Computed properties of Ir2Pt3PdSi3 (Amm2)

Ir2Pt3PdSi3 was built from Co2Pt3PdSi3 (Amm2; itself made from Pt2Si by substitution) by replacing Co by Ir.

How was it computed?
We optimised the atoms and lattice with plane-wave PBEsol in VASP, keeping the symmetry. For comparison we relaxed it with the machine-learned potential MACE-MPA-0.

Computing times, on virtual CPUs of a shared server
Method | k-points | One run
PBEsol (VASP) | 9×6×6 | 2.3 min on 1 CPU
r2SCAN (VASP) | 9×6×6 | 2.8 min on 6 CPUs
MACE-MPA-0 | n/a | under 1 s on 1 CPU
One run is the wall time to compute the 9-atom cell from scratch, at fixed geometry with those k-points, plus any analysis of its bands, orbitals and charges, which differs between methods.

A machine-learned potential finds that this structure, once disturbed, distorts and gains at least 15 meV per atom. The density of states is a broadened average over interpolated bands, and can be 20% or more from the value at the Fermi level itself.

Where are the atoms?
The crystal is orthorhombic (Amm2). Its primitive cell in extended XYZ format, in Å:
9
Lattice="3.7111 0 0 0 -5.7142 -3.0085 0 5.7142 -3.0085" pbc="T T T"
Si 0 -1.977 -3.1
Si 0 1.977 -3.1
Si 1.856 0 -5.997
Ir 1.856 -2.147 -4.702
Ir 1.856 2.147 -4.702
Pd 0 0 -4.416
Pt 1.856 0 -2.391
Pt 0 -1.501 -0.838
Pt 0 1.501 -0.838

What is known of its stability?
At 0 K, MACE-MPA-0 finds it unstable against strain.

What does the calculation predict?
Method | Formation energy (eV/atom) | Volume per atom (Å³) | Density of states at E_F (states/eV per atom)
PBEsol | −0.520 | 14.18 | 0.43
MACE-MPA-0 | −0.501 | 14.48 | n/a

It has no band gap in PBEsol, and the states at the Fermi level are mainly Ir d and Pt d. Local-orbital BLYP in the program SIESTA disagrees on the volume per atom, giving 15.78 Å³.